Relaxed structures from a DFT study of Be on Ga's site in Ga2O3 (C2/m)

They can include metastable forms and reference structures, such as a clean host or a free molecule. Learned potentials proposed many of the starting structures, and made any amorphous part.

A periodic cell (BeGa63O96, charge +1), relaxed in r2SCAN:
160
Lattice="0 -12.1589 0 10.8679 0 5.6456 -2.7772 -6.0795 11.2817" pbc="T T T"
Be 0.767 -11.975 1.322
O -0.191 -10.736 1.305
O -0.272 -7.614 1.38
O -0.245 -4.497 1.374
Ga 0.703 -6.073 1.645
Ga 0.698 -9.172 1.658
Ga 0.839 -3.032 1.719
O 0.057 -1.269 1.749
O 3.527 -10.634 2.217
O 3.569 -7.592 2.208
O 3.567 -4.553 2.197
O 3.574 -1.528 2.199
O 0.816 -12.681 2.842
O 1.18 -6.092 3.423
O 1.14 -9.145 3.454
O 1.214 -3.127 3.489
Ga 4.05 -10.624 3.97
Ga 4.055 -7.595 3.979
Ga 4.03 -4.565 3.976
Ga 4.054 -1.522 3.963
O 5.03 -12.15 4.273
O 5.05 -9.117 4.28
O 5.049 -6.073 4.273
O 5.03 -3.046 4.274
Ga 0.772 -13.782 4.599
Ga 6.937 -12.144 4.593
Ga 6.968 -9.119 4.604
Ga 0.819 -7.577 4.584
Ga 6.962 -6.077 4.604
Ga 0.809 -4.612 4.621
Ga 6.939 -3.043 4.596
Ga 0.731 -10.488 4.755
O 2.656 -13.636 5.215
O 2.649 -10.66 5.224
O 8.848 -12.2 5.319
O 8.86 -9.127 5.289
O 2.705 -7.612 5.284
O 8.857 -6.064 5.293
O 2.707 -4.574 5.302
O 8.856 -2.989 5.328
O 0.619 -12.145 5.863
O 6.816 -10.648 5.999
O 0.636 -9.067 6.05
O 6.8 -7.598 6.004
O 0.646 -6.089 6
O 6.8 -4.538 6.01
O 0.638 -3.058 6.015
O 6.722 -1.518 5.998
Ga 2.537 -12.155 6.637
Ga 8.758 -10.652 6.685
Ga 2.561 -9.092 6.707
Ga 8.691 -7.6 6.684
Ga 2.546 -6.079 6.698
Ga 8.705 -4.546 6.688
Ga 2.516 -3.059 6.693
Ga 8.528 -1.492 6.693
O -1.683 -13.673 7.019
O 4.434 -12.134 6.995
O -1.664 -10.629 6.984
O 4.462 -9.123 7.005
O -1.707 -7.581 7.044
O 4.455 -6.08 7.016
O -1.697 -4.554 7.004
O 4.418 -3.04 7.004
Ga -0.705 -15.2 7.324
Ga 5.387 -13.67 7.314
Ga -0.683 -12.157 7.278
Ga 5.476 -10.638 7.297
Ga 5.458 -7.596 7.305
Ga -0.695 -6.066 7.308
Ga 5.44 -4.551 7.299
Ga -0.72 -9.094 7.351
O 2.163 -13.661 7.805
O 2.16 -10.64 7.804
O 8.357 -9.139 7.834
O 8.343 -6.07 7.842
O 8.39 -3.003 7.843
O 8.325 -12.164 7.853
O 2.188 -7.59 7.856
O 2.167 -4.568 7.857
O -0.193 -12.152 9.05
O -0.199 -15.197 9.082
O 5.92 -13.677 9.068
O 5.927 -10.637 9.075
O -0.223 -9.094 9.103
O 5.933 -7.599 9.079
O -0.215 -6.076 9.073
O 5.925 -4.546 9.071
Ga 2.634 -13.669 9.593
Ga 8.8 -12.191 9.624
Ga 2.648 -10.641 9.587
Ga 8.767 -9.128 9.617
Ga 2.654 -7.589 9.633
Ga 8.771 -6.098 9.627
Ga 2.645 -4.557 9.632
Ga 8.757 -3.075 9.643
O 3.638 -15.186 9.887
O 3.648 -12.157 9.874
O 9.79 -10.655 9.874
O 3.644 -9.121 9.888
O 9.771 -7.615 9.93
O 3.655 -6.072 9.909
O 9.771 -4.582 9.913
O 9.749 -13.726 9.965
Ga -0.572 -16.716 10.248
Ga 5.541 -15.192 10.239
Ga -0.565 -13.673 10.234
Ga 5.557 -12.156 10.233
Ga -0.56 -10.637 10.231
Ga 5.551 -9.118 10.236
Ga 5.557 -6.073 10.233
Ga -0.571 -7.563 10.269
O 1.321 -16.71 10.942
O 7.423 -15.203 10.933
O 1.321 -13.665 10.92
O 7.454 -12.158 10.922
O 1.328 -10.633 10.913
O 7.446 -9.121 10.932
O 1.318 -7.58 10.936
O 7.435 -6.079 10.934
O -0.736 -15.18 11.635
O 5.382 -13.669 11.63
O -0.734 -12.146 11.621
O 5.395 -10.637 11.632
O -0.712 -9.108 11.634
O 5.381 -7.601 11.638
O -0.778 -6.029 11.626
O 5.376 -4.559 11.635
Ga 1.141 -15.193 12.326
Ga 7.27 -13.673 12.323
Ga 1.156 -12.154 12.322
Ga 7.279 -10.635 12.325
Ga 1.181 -9.115 12.314
Ga 7.26 -7.593 12.331
Ga 1.106 -6.07 12.338
Ga 7.257 -4.559 12.339
O 3.05 -15.193 12.667
O 3.065 -12.149 12.659
O 3.075 -9.116 12.66
O 3.035 -6.071 12.673
Ga 4.043 -16.716 12.947
Ga 4.054 -13.674 12.948
Ga 4.071 -10.635 12.952
Ga 4.048 -7.582 12.952
O 6.907 -15.187 13.482
O 6.921 -12.151 13.48
O 6.934 -9.115 13.499
O 6.902 -6.084 13.502
O 4.541 -16.717 14.72
O 4.538 -13.675 14.723
O 4.552 -10.632 14.729
O 4.52 -7.596 14.733
Ga 7.403 -15.191 15.249
Ga 7.402 -12.156 15.251
Ga 7.398 -9.115 15.275
Ga 7.395 -6.082 15.268
O 8.391 -16.716 15.505
O 8.399 -13.672 15.54
O 8.398 -10.635 15.54
O 8.362 -7.598 15.691

A periodic cell (BeGa31O48, charge +3), relaxed in HSE06:
80
Lattice="7.5168 1.5199 -5.6385 -6.1282 7.5993 -0.0024 4.7396 7.5993 5.6432" pbc="T T T"
O 3.487 6.106 -5.33
Ga 5.375 6.07 -4.717
Ga 5.174 3.008 -4.65
O 7.175 2.924 -4.195
Ga 8.252 4.47 -3.912
Ga 2.638 5.635 -3.818
Be 3.721 9.157 -3.713
O 4.878 1.505 -3.477
O 4.692 4.652 -3.458
O 4.761 7.792 -3.459
O 1.307 9.316 -3.471
O 2.473 9.428 -2.702
O 2.512 2.964 -2.192
O 8.664 7.57 -2.161
O 2.54 12.189 -2.162
O 2.51 6.057 -2.108
Ga -0.631 9.162 -1.76
Ga 5.324 4.591 -1.68
Ga -0.576 6.059 -1.723
Ga 5.366 7.626 -1.7
Ga 5.416 10.625 -1.69
Ga 5.399 13.658 -1.626
O 0.294 4.503 -1.352
O 6.328 6.098 -1.446
O 0.355 7.632 -1.436
O 6.396 9.112 -1.416
O 0.279 10.718 -1.445
O 6.399 12.132 -1.407
Ga 8.27 9.117 -1.091
Ga 2.161 1.442 -1.024
Ga 2.17 4.445 -0.99
Ga 8.239 6.08 -1.024
Ga 2.141 7.469 -0.863
Ga 2.147 10.766 -0.948
O -1.914 6.025 -0.413
O 4.001 7.66 -0.425
O -1.942 9.136 -0.419
O 4.052 10.636 -0.414
O 4.038 4.507 -0.337
O 10.154 9.061 -0.331
O 4.067 13.689 -0.321
O -3.937 7.587 0.345
O 2.001 9.141 0.258
O 8.097 10.613 0.332
O 2.017 2.951 0.395
O 2.015 6.001 0.42
O 8.024 7.556 0.351
O 2.01 12.192 0.403
Ga -1.926 7.587 0.709
Ga 3.898 9.108 1.023
Ga -2.213 10.585 1.034
Ga 4.005 12.19 1.029
Ga 3.671 15.202 0.991
Ga 3.877 6 1.123
O 5.771 9.055 1.339
O -0.32 4.461 1.433
O 5.757 6.011 1.367
O -0.191 7.541 1.353
O -0.318 10.576 1.389
O 5.957 12.15 1.396
Ga 0.7 5.976 1.73
Ga 6.708 7.532 1.68
Ga 0.73 9.1 1.653
Ga 6.771 10.52 1.675
Ga 0.649 12.119 1.682
O 3.544 4.473 2.239
O 3.545 7.575 2.202
O -2.665 8.924 2.162
O 3.609 10.659 2.162
O 3.732 13.735 2.165
O 1.192 9.105 3.417
O 1.14 12.166 3.445
O 1.114 15.152 3.423
Ga 4.033 10.597 3.949
Ga 3.995 7.569 4.003
O 4.986 9.078 4.302
O -1.164 13.659 4.399
Ga 0.788 10.623 4.526
Ga 0.756 13.695 4.612
O 2.709 10.573 5.3

A periodic cell (BeGa31O48, charge +1), relaxed in HSE06:
80
Lattice="7.5168 1.5199 -5.6385 -6.1282 7.5993 -0.0024 4.7396 7.5993 5.6432" pbc="T T T"
O 3.461 6.079 -5.269
Ga 5.416 3.027 -4.6
Ga 5.363 6.07 -4.608
O 7.337 2.944 -4.336
Be 2.166 9.299 -4.325
Ga 8.224 4.492 -3.957
Ga 2.238 6.092 -3.905
O 1.478 7.847 -3.886
O 5.026 4.537 -3.451
O 5.003 1.524 -3.427
O 5.002 7.586 -3.45
O 2.215 8.577 -2.821
O 2.549 3.016 -2.211
O 8.667 7.623 -2.186
O 2.517 12.161 -2.158
O 2.595 5.985 -2.137
Ga 5.413 4.563 -1.661
Ga 5.433 7.609 -1.676
Ga -0.657 9.107 -1.655
Ga 5.429 10.657 -1.674
Ga -0.701 6.072 -1.632
O 0.284 4.549 -1.383
O 6.408 9.137 -1.375
O 0.321 10.647 -1.396
O 6.422 12.161 -1.358
O 6.399 6.085 -1.347
O 0.287 7.573 -1.312
Ga 8.31 9.163 -1.055
Ga 2.208 1.5 -1.05
Ga 2.191 4.489 -1.013
Ga 8.305 6.131 -1.047
Ga 2.167 7.496 -1.034
Ga 2.118 10.829 -0.839
O -2.042 6.081 -0.355
O 4.038 7.665 -0.428
O -2.011 9.123 -0.368
O 4.041 10.649 -0.413
O 4.102 4.551 -0.337
O 10.221 9.084 -0.335
O 4.095 13.727 -0.314
O 2.01 9.156 0.24
O -4.117 7.65 0.331
O 2.048 3.037 0.368
O 2.032 6.069 0.388
O 8.095 7.618 0.365
O 8.192 10.641 0.355
O 2.027 12.248 0.441
Ga -2.235 7.603 1.044
Ga 3.929 9.14 1.003
Ga -2.195 10.631 1.042
Ga 3.892 6.061 1.063
Ga 3.983 12.225 1.078
Ga 3.756 15.248 1.05
O 5.821 9.169 1.34
O -0.259 4.523 1.386
O 5.786 6.101 1.392
O -0.294 7.599 1.384
O -0.273 10.648 1.358
O 5.892 12.232 1.375
Ga 0.694 9.115 1.638
Ga 0.677 6.069 1.678
Ga 6.752 7.63 1.673
Ga 6.848 10.668 1.654
Ga 0.646 12.192 1.719
O 3.591 4.549 2.234
O 3.573 7.621 2.178
O -2.566 9.12 2.201
O 3.59 10.676 2.159
O 3.674 13.751 2.212
O 1.18 9.136 3.412
O 1.151 15.186 3.416
O 1.141 12.185 3.467
Ga 4.044 10.63 3.948
Ga 4.029 7.599 3.967
Ga -2.084 12.163 4.006
O 5.027 9.112 4.21
O -1.131 13.687 4.383
Ga 0.829 10.642 4.607
Ga 0.803 13.708 4.63
O 2.724 10.625 5.268

A periodic cell (BeGa31O48, charge -1), relaxed in HSE06:
80
Lattice="7.5168 1.5199 -5.6385 -6.1282 7.5993 -0.0024 4.7396 7.5993 5.6432" pbc="T T T"
O 3.429 6.075 -5.266
Ga 5.39 3.009 -4.587
Ga 5.329 6.063 -4.591
O 1.152 7.748 -4.255
O 7.283 2.886 -4.249
Ga 8.196 4.443 -3.981
Ga 2.058 6.188 -3.991
Be 2.02 9.117 -3.969
O 4.918 1.519 -3.433
O 5.01 4.534 -3.44
O 5.004 7.568 -3.42
O 2.476 9.116 -2.351
O 2.522 3.045 -2.183
O 2.54 6.083 -2.217
O 8.661 7.588 -2.207
O 2.542 12.153 -2.207
Ga 5.435 4.554 -1.658
Ga -0.723 6.09 -1.656
Ga 5.45 7.593 -1.652
Ga -0.708 9.118 -1.674
Ga 5.452 10.639 -1.657
O 0.275 4.573 -1.377
O 6.423 6.07 -1.358
O 0.27 7.599 -1.364
O 6.428 9.116 -1.361
O 0.277 10.634 -1.355
O 6.426 12.162 -1.367
Ga 2.203 7.648 -1.146
Ga 2.21 10.585 -1.143
Ga 2.173 1.501 -0.976
Ga 2.189 4.574 -1.042
Ga 8.335 6.072 -1.031
Ga 8.338 9.117 -1.04
O 4.091 4.57 -0.365
O 4.087 7.614 -0.381
O -2.043 9.121 -0.354
O 10.214 9.12 -0.374
O 4.091 10.63 -0.384
O 4.11 13.685 -0.366
O -2.049 6.076 -0.348
O 2.037 9.116 0.331
O 2.036 3.04 0.37
O 2.033 6.079 0.357
O -4.165 7.598 0.442
O 8.181 7.599 0.372
O 8.182 10.648 0.364
O 2.049 12.168 0.365
Ga 3.921 6.094 1.034
Ga 3.932 9.125 1.029
Ga -2.193 10.64 1.036
Ga 3.933 12.17 1.032
Ga -2.286 7.594 1.074
Ga 3.998 15.226 1.056
O -0.276 4.497 1.37
O 5.845 6.098 1.375
O -0.316 7.578 1.38
O 5.853 9.144 1.375
O -0.278 10.648 1.378
O 5.849 12.205 1.373
Ga 0.68 6.046 1.648
Ga 0.685 9.099 1.634
Ga 6.846 7.62 1.683
Ga 6.846 10.678 1.674
Ga 0.713 12.173 1.671
O 3.595 4.566 2.192
O 3.596 7.613 2.202
O -2.518 9.138 2.214
O 3.588 10.648 2.188
O 3.611 13.698 2.199
O 1.149 9.117 3.42
O 1.154 12.176 3.456
O 1.137 15.202 3.469
Ga 4.054 7.604 3.987
Ga 4.042 10.651 3.964
Ga -2.083 12.153 3.961
O 5.02 9.133 4.257
O -1.108 13.673 4.254
Ga 0.823 10.639 4.601
Ga 0.78 13.706 4.671
O 2.717 10.629 5.276

A periodic cell (BeGa31O48, net moment 1 μB), relaxed in HSE06:
80
Lattice="7.5168 1.5199 -5.6385 -6.1282 7.5993 -0.0024 4.7396 7.5993 5.6432" pbc="T T T"
O 3.432 6.087 -5.264
Ga 5.38 3.016 -4.592
Ga 5.324 6.066 -4.589
O 7.286 2.887 -4.267
O 1.157 7.753 -4.273
Be 2.017 9.12 -4.206
Ga 8.197 4.447 -3.969
Ga 2.07 6.194 -3.979
O 4.923 1.527 -3.432
O 5.012 4.535 -3.437
O 4.977 7.584 -3.416
O 2.446 9.12 -2.408
O 2.533 3.035 -2.192
O 2.525 6.086 -2.195
O 8.673 7.597 -2.202
O 2.527 12.154 -2.187
Ga 5.437 4.555 -1.658
Ga 5.459 7.591 -1.652
Ga -0.728 9.122 -1.672
Ga 5.46 10.637 -1.657
Ga -0.706 6.095 -1.648
O 0.282 4.573 -1.369
O 0.298 7.621 -1.381
O 6.435 9.114 -1.364
O 0.299 10.623 -1.378
O 6.43 12.158 -1.368
O 6.426 6.07 -1.35
Ga 2.171 1.501 -1.001
Ga 2.195 4.543 -1.048
Ga 8.341 6.098 -1.028
Ga 2.178 7.544 -1.002
Ga 8.343 9.126 -1.038
Ga 2.181 10.698 -0.993
O 4.092 4.567 -0.362
O 4.07 7.631 -0.4
O -2.045 9.117 -0.35
O 10.217 9.121 -0.375
O 4.075 10.608 -0.4
O 4.105 13.676 -0.353
O -2.039 6.088 -0.346
O 2.026 9.12 0.308
O 2.032 3.029 0.371
O 2.035 6.067 0.376
O -4.167 7.596 0.403
O 8.186 7.6 0.37
O 8.184 10.652 0.358
O 2.048 12.172 0.39
Ga 3.952 9.129 1.03
Ga -2.207 10.626 1.045
Ga 3.933 6.07 1.057
Ga -2.271 7.589 1.056
Ga 3.952 12.195 1.064
Ga 3.989 15.237 1.057
O -0.282 4.497 1.382
O 5.845 6.099 1.372
O -0.306 7.575 1.366
O 5.86 9.146 1.363
O -0.285 10.64 1.363
O 5.861 12.213 1.374
Ga 0.681 9.099 1.644
Ga 0.671 6.04 1.668
Ga 6.85 7.621 1.676
Ga 6.85 10.68 1.666
Ga 0.69 12.169 1.689
O 3.595 4.549 2.203
O 3.593 7.611 2.182
O -2.547 9.112 2.219
O 3.599 10.654 2.18
O 3.625 13.714 2.21
O 1.158 9.121 3.418
O 1.157 12.171 3.457
O 1.144 15.2 3.457
Ga 4.046 7.603 3.97
Ga 4.041 10.652 3.965
Ga -2.083 12.15 3.976
O 5.017 9.129 4.247
O -1.11 13.674 4.247
Ga 0.826 10.639 4.606
Ga 0.787 13.699 4.647
O 2.717 10.634 5.279

A periodic cell (BeGa31O48, charge +2, net moment 1 μB), relaxed in HSE06:
80
Lattice="7.5168 1.5199 -5.6385 -6.1282 7.5993 -0.0024 4.7396 7.5993 5.6432" pbc="T T T"
O 3.46 6.071 -5.277
Ga 5.253 3.034 -4.639
Ga 5.358 6.066 -4.61
O 7.412 2.931 -4.481
Be 2.253 9.216 -4.36
Ga 2.239 6.104 -3.908
O 1.476 7.854 -3.91
O 5.042 4.519 -3.455
O 5.042 1.542 -3.437
O 5 7.574 -3.449
O 2.168 8.638 -2.864
O 2.511 3.004 -2.216
O 8.667 7.619 -2.192
O 2.53 12.149 -2.169
O 2.611 6.001 -2.141
Ga 5.423 4.56 -1.661
Ga 5.42 7.598 -1.673
Ga -0.625 9.107 -1.66
Ga 5.414 10.653 -1.68
Ga -0.685 6.073 -1.632
Ga 5.422 13.686 -1.625
O 0.297 4.548 -1.371
O 6.404 6.08 -1.356
O 6.386 9.13 -1.371
O 0.357 10.648 -1.448
O 6.403 12.161 -1.365
O 0.315 7.573 -1.326
Ga 2.271 1.494 -1.051
Ga 8.28 9.153 -1.076
Ga 2.211 4.495 -1.028
Ga 8.303 6.132 -1.045
Ga 2.18 7.488 -1.005
Ga 2.132 10.819 -0.831
O -2.028 6.071 -0.361
O 4.033 7.671 -0.42
O -1.986 9.121 -0.384
O 4.036 10.652 -0.404
O 4.108 4.54 -0.345
O 10.185 9.102 -0.333
O 4.08 13.74 -0.311
O -4.065 7.626 0.314
O 2.014 9.153 0.26
O 2.083 3.038 0.359
O 2.047 6.073 0.403
O 8.085 7.625 0.363
O 8.136 10.641 0.355
O 2.035 12.248 0.439
Ga -2.205 7.588 1.047
Ga 3.914 9.141 1.007
Ga -2.169 10.632 1.041
Ga 3.748 15.247 1.049
Ga 3.892 6.057 1.091
Ga 3.973 12.233 1.092
O -0.261 10.649 1.338
O -0.251 4.51 1.376
O 5.78 6.098 1.387
O -0.287 7.596 1.377
O 5.791 9.167 1.38
O 5.875 12.256 1.382
Ga 0.696 9.115 1.647
Ga 0.792 3.029 1.679
Ga 0.675 6.067 1.676
Ga 6.739 7.631 1.656
Ga 6.793 10.68 1.654
Ga 0.649 12.196 1.707
O 3.58 4.544 2.24
O 3.594 7.635 2.213
O -2.565 9.113 2.19
O 3.61 10.669 2.19
O 3.66 13.761 2.222
O 1.161 9.138 3.42
O 1.117 15.198 3.408
O 1.137 12.186 3.457
Ga 4.008 7.587 3.998
Ga 4.028 10.649 3.976
O -1.136 13.689 4.407
O 4.981 9.116 4.468
Ga 0.794 10.656 4.591
Ga 0.818 13.701 4.612
O 2.698 10.616 5.279

A periodic cell (BeGa31O48, charge +3), relaxed in DD-RSH-CAM:
80
Lattice="7.5168 1.5199 -5.6385 -6.1282 7.5993 -0.0024 4.7396 7.5993 5.6432" pbc="T T T"
O 3.489 6.103 -5.328
Ga 5.39 6.074 -4.706
Ga 5.142 3.012 -4.633
O 7.059 3.079 -4.101
Ga 8.259 4.539 -3.9
Ga 2.682 5.595 -3.805
Be 3.597 9.6 -3.821
O 1.321 9.416 -3.621
O 4.9 1.488 -3.465
O 4.674 4.627 -3.453
O 5.034 7.616 -3.541
O 2.425 9.583 -2.803
O 2.485 2.944 -2.183
O 8.612 7.577 -2.156
O 2.511 6.022 -2.096
O 2.508 12.211 -2.141
Ga 5.324 4.564 -1.68
Ga -0.561 6.056 -1.732
Ga 5.4 7.593 -1.733
Ga -0.64 9.127 -1.732
Ga 5.413 10.617 -1.649
Ga 5.407 13.645 -1.604
O 0.39 7.619 -1.46
O 6.326 6.057 -1.408
O 6.384 9.104 -1.417
O 0.262 10.685 -1.421
O 6.394 12.118 -1.389
O 0.301 4.5 -1.344
Ga 8.261 9.119 -1.086
Ga 2.174 1.429 -1.036
Ga 2.172 4.427 -0.986
Ga 8.233 6.087 -1.008
Ga 2.12 10.782 -0.935
Ga 2.157 7.428 -0.843
O -1.941 6.023 -0.478
O 4.004 7.694 -0.485
O -1.944 9.087 -0.395
O 4.035 10.649 -0.403
O 4.032 4.483 -0.341
O 10.144 9.06 -0.333
O 4.058 13.686 -0.322
O 2.016 9.135 0.263
O 8.088 10.592 0.344
O 2.036 2.927 0.424
O 2.038 5.998 0.447
O 8.024 7.541 0.368
O -3.919 7.624 0.367
O 2.011 12.178 0.417
Ga -1.958 7.488 0.76
Ga 3.903 9.1 1.008
Ga -2.187 10.582 1.007
Ga 4.016 12.185 1.039
Ga 3.665 15.199 0.991
Ga 3.879 5.973 1.159
O -0.183 7.554 1.312
O 5.772 9.041 1.334
O -0.286 4.483 1.389
O 5.752 5.999 1.361
O -0.314 10.568 1.383
O 5.98 12.139 1.408
Ga 0.73 9.097 1.641
Ga 0.685 6.003 1.73
Ga 6.693 7.518 1.676
Ga 6.755 10.504 1.681
Ga 0.639 12.112 1.673
O 3.588 7.564 2.202
O -2.665 8.948 2.197
O 3.662 10.647 2.171
O 3.76 13.73 2.156
O 3.584 4.451 2.251
O 1.148 9.1 3.416
O 1.09 12.145 3.434
O 1.057 15.133 3.429
Ga 4.005 7.567 4.018
Ga 4.04 10.591 3.97
O 4.983 9.073 4.341
O -1.163 13.651 4.396
Ga 0.788 10.62 4.528
Ga 0.762 13.659 4.6
O 2.684 10.584 5.289

A periodic cell (BeGa31O48, charge +1), relaxed in DD-RSH-CAM:
80
Lattice="7.5168 1.5199 -5.6385 -6.1282 7.5993 -0.0024 4.7396 7.5993 5.6432" pbc="T T T"
O 3.477 6.075 -5.258
Ga 5.424 3.022 -4.606
Ga 5.374 6.066 -4.616
O 7.348 2.938 -4.329
Be 2.182 9.296 -4.317
Ga 8.221 4.492 -3.957
Ga 2.248 6.09 -3.899
O 1.528 7.841 -3.875
O 5.068 4.531 -3.453
O 5.044 7.585 -3.462
O 5.039 1.52 -3.434
O 2.252 8.559 -2.825
O 2.506 3.011 -2.21
O 8.622 7.628 -2.183
O 2.479 12.168 -2.153
O 2.567 5.973 -2.129
Ga 5.419 4.561 -1.659
Ga 5.428 7.611 -1.681
Ga -0.647 9.109 -1.658
Ga 5.427 10.66 -1.675
Ga -0.69 6.077 -1.636
Ga 5.432 13.683 -1.626
O 0.277 4.551 -1.375
O 6.393 9.138 -1.372
O 0.316 10.646 -1.381
O 6.386 6.088 -1.347
O 0.296 7.578 -1.32
O 6.408 12.163 -1.343
Ga 8.293 9.171 -1.055
Ga 2.201 1.495 -1.049
Ga 2.186 4.482 -1.009
Ga 8.287 6.134 -1.048
Ga 2.169 7.483 -1.027
Ga 2.112 10.84 -0.819
O -2.044 6.082 -0.373
O 4.03 7.672 -0.44
O -2.015 9.121 -0.385
O 4.032 10.654 -0.423
O 4.094 4.545 -0.345
O 10.206 9.085 -0.345
O 4.076 13.729 -0.324
O -4.102 7.652 0.33
O 2.018 9.164 0.257
O 2.056 3.039 0.377
O 2.043 6.074 0.403
O 8.086 7.617 0.373
O 8.19 10.639 0.364
O 2.027 12.248 0.456
Ga -2.221 7.602 1.032
Ga 3.93 9.144 0.998
Ga -2.188 10.632 1.033
Ga 3.732 15.25 1.04
Ga 3.896 6.056 1.068
Ga 3.992 12.232 1.077
O 5.819 9.169 1.332
O -0.249 4.521 1.373
O 5.787 6.096 1.377
O -0.283 7.599 1.364
O -0.27 10.65 1.354
O 5.899 12.24 1.375
Ga 0.685 9.119 1.635
Ga 0.672 6.069 1.676
Ga 6.731 7.628 1.669
Ga 6.834 10.669 1.651
Ga 0.638 12.192 1.722
O 3.621 4.549 2.235
O 3.609 7.62 2.179
O -2.521 9.12 2.191
O 3.628 10.683 2.157
O 3.701 13.757 2.206
O 1.134 9.138 3.415
O 1.106 15.186 3.414
O 1.094 12.181 3.477
Ga 4.049 10.632 3.95
Ga 4.032 7.6 3.973
O 5.015 9.113 4.228
O -1.139 13.687 4.388
Ga 0.819 10.64 4.617
Ga 0.799 13.709 4.634
O 2.719 10.62 5.258

A periodic cell (BeGa31O48, charge -1), relaxed in DD-RSH-CAM:
80
Lattice="7.5168 1.5199 -5.6385 -6.1282 7.5993 -0.0024 4.7396 7.5993 5.6432" pbc="T T T"
O 3.435 6.081 -5.258
Ga 5.39 3.009 -4.591
Ga 5.335 6.063 -4.601
O 7.279 2.899 -4.258
O 1.148 7.738 -4.262
Ga 8.193 4.449 -3.984
Ga 2.057 6.186 -3.99
Be 2.006 9.118 -3.967
O 4.956 1.524 -3.433
O 5.046 4.537 -3.444
O 5.042 7.568 -3.427
O 2.454 9.117 -2.333
O 2.484 3.048 -2.184
O 2.499 6.087 -2.209
O 8.623 7.586 -2.199
O 2.499 12.151 -2.203
Ga 5.442 4.554 -1.658
Ga -0.707 6.091 -1.655
Ga 5.45 7.593 -1.651
Ga -0.7 9.12 -1.672
Ga 5.451 10.635 -1.657
O 0.273 4.573 -1.365
O 0.272 7.605 -1.356
O 6.42 9.114 -1.354
O 0.277 10.634 -1.353
O 6.418 12.156 -1.359
O 6.415 6.071 -1.348
Ga 2.201 7.648 -1.143
Ga 2.207 10.586 -1.141
Ga 2.171 1.501 -0.976
Ga 2.187 4.571 -1.036
Ga 8.328 6.071 -1.021
Ga 8.331 9.117 -1.034
O 4.088 4.566 -0.377
O -2.048 6.074 -0.364
O 4.08 7.61 -0.385
O -2.046 9.125 -0.367
O 10.207 9.121 -0.38
O 4.083 10.63 -0.392
O 4.101 13.684 -0.375
O 2.043 9.116 0.338
O 2.044 3.03 0.379
O 2.043 6.061 0.374
O -4.14 7.596 0.43
O 8.182 7.604 0.38
O 8.18 10.652 0.372
O 2.055 12.185 0.384
Ga 3.922 6.087 1.035
Ga 3.934 9.127 1.026
Ga -2.187 10.636 1.029
Ga 3.935 12.178 1.031
Ga -2.279 7.591 1.065
Ga 3.998 15.231 1.055
O -0.27 4.5 1.358
O 5.847 6.096 1.367
O -0.303 7.577 1.364
O 5.855 9.144 1.364
O -0.271 10.644 1.361
O 5.853 12.208 1.36
Ga 0.682 9.099 1.635
Ga 0.677 6.046 1.651
Ga 6.834 7.619 1.677
Ga 6.832 10.679 1.67
Ga 0.703 12.171 1.671
O 3.635 4.557 2.193
O 3.633 7.61 2.2
O -2.48 9.132 2.207
O 3.629 10.652 2.185
O 3.651 13.703 2.199
O 1.113 9.115 3.425
O 1.11 12.171 3.458
O 1.098 15.203 3.463
Ga 4.061 7.604 3.993
Ga 4.049 10.651 3.967
Ga -2.075 12.152 3.969
O 5.014 9.134 4.272
O -1.114 13.672 4.27
Ga 0.816 10.638 4.607
Ga 0.779 13.708 4.672
O 2.708 10.632 5.264

A periodic cell (BeGa31O48, net moment 1 μB), relaxed in DD-RSH-CAM:
80
Lattice="7.5168 1.5199 -5.6385 -6.1282 7.5993 -0.0024 4.7396 7.5993 5.6432" pbc="T T T"
O 3.439 6.09 -5.255
Ga 5.384 3.015 -4.598
Ga 5.331 6.064 -4.597
O 7.287 2.891 -4.284
O 1.157 7.75 -4.289
Be 2.004 9.12 -4.221
Ga 8.193 4.445 -3.97
Ga 2.069 6.197 -3.978
O 4.958 1.529 -3.433
O 5.051 4.536 -3.441
O 5.02 7.583 -3.424
O 2.428 9.119 -2.397
O 2.497 3.037 -2.191
O 2.488 6.089 -2.186
O 8.634 7.597 -2.197
O 2.488 12.152 -2.179
Ga 5.443 4.554 -1.658
Ga 5.46 7.59 -1.653
Ga -0.72 9.122 -1.67
Ga 5.461 10.636 -1.657
Ga -0.696 6.097 -1.647
O 0.277 4.573 -1.36
O 0.299 7.623 -1.373
O 6.425 9.113 -1.356
O 0.299 10.623 -1.37
O 6.421 12.155 -1.358
O 6.419 6.07 -1.341
Ga 2.165 1.502 -1
Ga 2.191 4.54 -1.043
Ga 8.333 6.101 -1.022
Ga 2.172 7.535 -0.981
Ga 8.333 9.127 -1.031
Ga 2.175 10.707 -0.972
O 4.088 4.565 -0.372
O -2.043 6.09 -0.36
O 4.064 7.629 -0.407
O -2.05 9.117 -0.364
O 10.208 9.122 -0.384
O 4.068 10.609 -0.409
O 4.096 13.674 -0.364
O 2.029 9.12 0.321
O 2.039 3.026 0.379
O 2.043 6.065 0.389
O -4.157 7.595 0.402
O 8.189 7.6 0.379
O 8.187 10.653 0.367
O 2.055 12.174 0.402
Ga -2.263 7.587 1.047
Ga 3.959 9.13 1.024
Ga -2.201 10.623 1.038
Ga 3.941 6.066 1.056
Ga 3.961 12.201 1.062
Ga 3.993 15.24 1.053
O -0.273 4.496 1.372
O 5.851 6.097 1.365
O -0.297 7.573 1.355
O 5.865 9.146 1.355
O -0.278 10.641 1.353
O 5.868 12.218 1.367
Ga 0.673 9.099 1.646
Ga 0.666 6.038 1.669
Ga 6.842 7.621 1.673
Ga 6.842 10.681 1.663
Ga 0.684 12.168 1.689
O 3.632 4.545 2.2
O 3.629 7.611 2.179
O -2.505 9.109 2.211
O 3.637 10.657 2.176
O 3.662 13.718 2.208
O 1.119 9.12 3.424
O 1.117 12.168 3.461
O 1.107 15.201 3.457
Ga 4.05 7.603 3.973
Ga 4.046 10.652 3.967
Ga -2.079 12.148 3.979
O 5.01 9.13 4.253
O -1.118 13.673 4.254
Ga 0.818 10.639 4.614
Ga 0.78 13.698 4.649
O 2.709 10.636 5.266
